Hexagonal ReAl2 from first principles

This crystal was derived from ReB2 (P63/mmc) by replacing B by Al.

Our DFT code relaxed the cell in r2SCAN, with our DFT code's soft PAW datasets, plane waves to 500 eV, Gaussian smearing of 0.1 eV. A copy was also relaxed with PBEsol (our DFT code).

Computing times, on virtual CPUs of a shared Intel Xeon (Granite Rapids) server
Method | k-points | One run
r2SCAN (our DFT code) | 12×12×4 | 32 s on 1 CPU
r2SCAN (VASP) | 12×12×4 | not given
PBEsol (our DFT code) | 12×12×4 | 15 s on 1 CPU
r2SCAN+SOC (our DFT code) | 12×12×4 | 6 min on 4 CPUs
One run is the wall time to compute the 6-atom cell from scratch, at fixed geometry with those k-points, plus any analysis of its bands, orbitals and charges, which differs between methods.

A machine-learned potential finds that this structure, once disturbed, distorts and gains at least 464 meV per atom. The plasma energy is the unscreened one, from the bands' slopes on the Fermi surface, which was sampled on a fine grid of its own, and not on the k-mesh. It is not the plasmon's energy, which is shifted by transitions between bands. Among metals that have been measured, Drude fits to optical data mostly come within 10% of such values for simple and noble metals. They are up to about 40% lower for transition metals and their compounds, and lower still for strongly correlated ones. The mean over directions is a root mean square, and can be far from the value in any one direction: here the values in the basal plane and along c differ by a factor of up to 1.9. Spin-orbit coupling can matter with Re: in tests on metals with 5d elements, it lowered the plasma energy by 5% typically and 17% at most. The product ρλ of resistivity and mean free path follows from the Fermi surface alone, which was sampled on a fine grid of its own, and not on the k-mesh. It assumes one mean free path λ for all electrons, and gives neither ρ nor λ by itself. The smaller it is, the less resistivity a thin film's or wire's surfaces add. As a guide to real films it is rough: among metals that have been measured, fits to resistivity against thickness match it for some, and are larger for most, at times tenfold. The mean over directions is a harmonic one, and can be far from the value in any one direction: here the values in the basal plane and along c differ by a factor of up to 2.6. Spin-orbit coupling can matter with Re: in tests on W and Pt, it raised ρλ by 10 to 25%.

The crystal is hexagonal (P63/mmc). Its primitive cell in POSCAR format:
ReAl2
1.0
3.5312 0 0
-1.7656 3.0581 0
0 0 9.0759
Al Re
4 2
Direct
0.6667 0.3333 0.4165
0.3333 0.6667 0.9165
0.6667 0.3333 0.0835
0.3333 0.6667 0.5835
0.6667 0.3333 0.75
0.3333 0.6667 0.25

Property | r2SCAN | PBEsol
Formation energy (eV/atom) | 0.234 | 0.310
Volume per atom (Å³) | 16.34 | 16.14
Drude plasma energy (mean over directions), in eV | 3.62 | 3.64
Resistivity times mean free path, ρλ (mean over directions), in 10⁻¹⁶ Ω m² | 19.4 | 18.3

It has no band gap in r2SCAN, and the states at the Fermi level are mainly Re d.

At 0 K, PBEsol finds no imaginary vibration at the zone centre, though the machine-learned potential PET-OMat-S finds it unstable, with imaginary vibration in a supercell of 24 atoms (down to 43i cm⁻¹). In r2SCAN it is unstable against its elements.